Relaxed structures: SiO2

In SiO2, every Si atom was replaced by C, Ge or Sn. Each began in the structure of SiO2, and the atoms and the lattice relaxed within its symmetry.

GeO2 (P41212), relaxed in PBEsol+D3(BJ) (GPAW):
{"group": "P4_12_12", "cell": {"a": 4.845, "c": 7.111}, "sites": [["Ge", "4a", 0.1645, 0.8355, 0.25], ["O", "8b", 0.1933, 0.2225, 0.784]]}
